Relaxed structures: Hg5SSe4

In Hg5SSe4, every Hg atom was replaced by Mg, Zn, Cd or Pb. Each began in the structure of Hg5SSe4, and the atoms and the lattice relaxed within its symmetry.

Hg5SSe4 (R3m), relaxed in SCAN (VASP):
{"group": "R3m", "cell": {"a": 4.315, "c": 52.878}, "sites": [["Hg", "3a", 0, 0, 0.0019], ["Hg", "3a", 0, 0, 0.2002], ["Hg", "3a", 0, 0, 0.3979], ["Hg", "3a", 0, 0, 0.601], ["Hg", "3a", 0, 0, 0.7992], ["S", "3a", 0, 0, 0.0503], ["Se", "3a", 0, 0, 0.2504], ["Se", "3a", 0, 0, 0.4484], ["Se", "3a", 0, 0, 0.6512], ["Se", "3a", 0, 0, 0.8495]]}

Hg5SSe4 (R3m), relaxed in LDA (CP2K):
{"group": "R3m", "cell": {"a": 4.265, "c": 52.277}, "sites": [["Hg", "3a", 0, 0, 0.0022], ["Hg", "3a", 0, 0, 0.2001], ["Hg", "3a", 0, 0, 0.3978], ["Hg", "3a", 0, 0, 0.6011], ["Hg", "3a", 0, 0, 0.799], ["S", "3a", 0, 0, 0.0505], ["Se", "3a", 0, 0, 0.2503], ["Se", "3a", 0, 0, 0.4483], ["Se", "3a", 0, 0, 0.6514], ["Se", "3a", 0, 0, 0.8493]]}

Mg5SSe4 (R3m), relaxed in LDA (CP2K):
{"group": "R3m", "cell": {"a": 4.143, "c": 50.819}, "sites": [["Mg", "3a", 0, 0, 0.0022], ["Mg", "3a", 0, 0, 0.2001], ["Mg", "3a", 0, 0, 0.3978], ["Mg", "3a", 0, 0, 0.6014], ["Mg", "3a", 0, 0, 0.7988], ["S", "3a", 0, 0, 0.0502], ["Se", "3a", 0, 0, 0.2506], ["Se", "3a", 0, 0, 0.4481], ["Se", "3a", 0, 0, 0.6517], ["Se", "3a", 0, 0, 0.8493]]}

Zn5SSe4 (R3m), relaxed in PBEsol (VASP):
{"group": "R3m", "cell": {"a": 3.948, "c": 48.372}, "sites": [["S", "3a", 0, 0, 0.9497], ["Se", "3a", 0, 0, 0.1506], ["Se", "3a", 0, 0, 0.3485], ["Se", "3a", 0, 0, 0.5517], ["Se", "3a", 0, 0, 0.7496], ["Zn", "3a", 0, 0, 0.201], ["Zn", "3a", 0, 0, 0.3989], ["Zn", "3a", 0, 0, 0.6022], ["Zn", "3a", 0, 0, 0.8], ["Zn", "3a", 0, 0, 0.9977]]}

Zn5SSe4 (R3m), relaxed in LDA (CP2K):
{"group": "R3m", "cell": {"a": 3.912, "c": 47.934}, "sites": [["S", "3a", 0, 0, 0.9497], ["Se", "3a", 0, 0, 0.1506], ["Se", "3a", 0, 0, 0.3485], ["Se", "3a", 0, 0, 0.5517], ["Se", "3a", 0, 0, 0.7496], ["Zn", "3a", 0, 0, 0.2011], ["Zn", "3a", 0, 0, 0.3989], ["Zn", "3a", 0, 0, 0.6023], ["Zn", "3a", 0, 0, 0.8], ["Zn", "3a", 0, 0, 0.9977]]}

Cd5SSe4 (R3m), relaxed in PBEsol (VASP):
{"group": "R3m", "cell": {"a": 4.269, "c": 52.332}, "sites": [["Cd", "3a", 0, 0, 0.0022], ["Cd", "3a", 0, 0, 0.2], ["Cd", "3a", 0, 0, 0.3978], ["Cd", "3a", 0, 0, 0.6011], ["Cd", "3a", 0, 0, 0.799], ["S", "3a", 0, 0, 0.0505], ["Se", "3a", 0, 0, 0.2504], ["Se", "3a", 0, 0, 0.4483], ["Se", "3a", 0, 0, 0.6514], ["Se", "3a", 0, 0, 0.8493]]}

Pb5SSe4 (R3m), unstable to distortion according to a learned potential, relaxed in SCAN (VASP):
{"group": "R3m", "cell": {"a": 4.142, "c": 73.699}, "sites": [["Pb", "3a", 0, 0, 0.1989], ["Pb", "3a", 0, 0, 0.3975], ["Pb", "3a", 0, 0, 0.5995], ["Pb", "3a", 0, 0, 0.7983], ["Pb", "3a", 0, 0, 0.9968], ["S", "3a", 0, 0, 0.9512], ["Se", "3a", 0, 0, 0.1523], ["Se", "3a", 0, 0, 0.3509], ["Se", "3a", 0, 0, 0.553], ["Se", "3a", 0, 0, 0.7515]]}

Pb5SSe4 (R3m), unstable to distortion according to a learned potential, relaxed in LDA (CP2K):
{"group": "R3m", "cell": {"a": 3.98, "c": 73.581}, "sites": [["Pb", "3a", 0, 0, 0.0034], ["Pb", "3a", 0, 0, 0.2018], ["Pb", "3a", 0, 0, 0.4008], ["Pb", "3a", 0, 0, 0.6026], ["Pb", "3a", 0, 0, 0.8012], ["S", "3a", 0, 0, 0.0486], ["Se", "3a", 0, 0, 0.2483], ["Se", "3a", 0, 0, 0.4468], ["Se", "3a", 0, 0, 0.649], ["Se", "3a", 0, 0, 0.8475]]}

Cd5SSe4 (R3m), held on the lattice of Hg5SSe4, relaxed in PBEsol (VASP):
{"group": "R3m", "cell": {"a": 4.308, "c": 52.812}, "sites": [["Cd", "3a", 0, 0, 0.201], ["Cd", "3a", 0, 0, 0.3989], ["Cd", "3a", 0, 0, 0.6021], ["Cd", "3a", 0, 0, 0.8], ["Cd", "3a", 0, 0, 0.9979], ["S", "3a", 0, 0, 0.9496], ["Se", "3a", 0, 0, 0.1506], ["Se", "3a", 0, 0, 0.3486], ["Se", "3a", 0, 0, 0.5516], ["Se", "3a", 0, 0, 0.7496]]}

Cd5SSe4 (R3m), held on the lattice of Hg5SSe4, relaxed in LDA (CP2K):
{"group": "R3m", "cell": {"a": 4.265, "c": 52.277}, "sites": [["Cd", "3a", 0, 0, 0.2009], ["Cd", "3a", 0, 0, 0.399], ["Cd", "3a", 0, 0, 0.602], ["Cd", "3a", 0, 0, 0.8], ["Cd", "3a", 0, 0, 0.998], ["S", "3a", 0, 0, 0.9496], ["Se", "3a", 0, 0, 0.1506], ["Se", "3a", 0, 0, 0.3487], ["Se", "3a", 0, 0, 0.5516], ["Se", "3a", 0, 0, 0.7496]]}
